Relaxed structures: TlGaSSe

Biaxial strain was applied to TlGaSSe in the (0001) plane. Positive strain is tensile. The atoms and the rest of the lattice relaxed, so that the only stress is the imposed one.

TlGaSSe (P3m1), +0.75% biaxial strain in the (0001) plane, relaxed in PBE+D3(BJ) (GPAW):
{"group": "P3m1", "cell": {"a": 3.895, "c": 16.009}, "sites": [["Ga", "1c", "2/3", "1/3", 0.1756], ["Ga", "1c", "2/3", "1/3", 0.3294], ["S", "1b", "1/3", "2/3", 0.3889], ["S", "1c", "2/3", "1/3", 0.9216], ["Se", "1b", "1/3", "2/3", 0.1057], ["Se", "1c", "2/3", "1/3", 0.5734], ["Tl", "1b", "1/3", "2/3", 0.6642], ["Tl", "1b", "1/3", "2/3", 0.8411]]}

TlGaSSe (P3m1), +1.5% biaxial strain in the (0001) plane, relaxed in PBE+D3(BJ) (GPAW):
{"group": "P3m1", "cell": {"a": 3.924, "c": 15.923}, "sites": [["Ga", "1c", "2/3", "1/3", 0.1753], ["Ga", "1c", "2/3", "1/3", 0.3301], ["S", "1b", "1/3", "2/3", 0.3887], ["S", "1c", "2/3", "1/3", 0.9215], ["Se", "1b", "1/3", "2/3", 0.106], ["Se", "1c", "2/3", "1/3", 0.5733], ["Tl", "1b", "1/3", "2/3", 0.6636], ["Tl", "1b", "1/3", "2/3", 0.8416]]}

TlGaSSe (P3m1), +2.25% biaxial strain in the (0001) plane, relaxed in PBE+D3(BJ) (GPAW):
{"group": "P3m1", "cell": {"a": 3.953, "c": 15.835}, "sites": [["Ga", "1c", "2/3", "1/3", 0.1749], ["Ga", "1c", "2/3", "1/3", 0.3307], ["S", "1b", "1/3", "2/3", 0.3886], ["S", "1c", "2/3", "1/3", 0.9213], ["Se", "1b", "1/3", "2/3", 0.1062], ["Se", "1c", "2/3", "1/3", 0.5732], ["Tl", "1b", "1/3", "2/3", 0.6629], ["Tl", "1b", "1/3", "2/3", 0.8422]]}

TlGaSSe (P3m1), +2.25% biaxial strain in the (0001) plane, other dimensions held, relaxed in PBE+D3(BJ) (GPAW):
{"group": "P3m1", "cell": {"a": 3.953, "c": 16.094}, "sites": [["Ga", "1c", "2/3", "1/3", 0.1758], ["Ga", "1c", "2/3", "1/3", 0.3295], ["S", "1b", "1/3", "2/3", 0.3869], ["S", "1c", "2/3", "1/3", 0.9193], ["Se", "1b", "1/3", "2/3", 0.1078], ["Se", "1c", "2/3", "1/3", 0.5755], ["Tl", "1b", "1/3", "2/3", 0.6641], ["Tl", "1b", "1/3", "2/3", 0.8411]]}
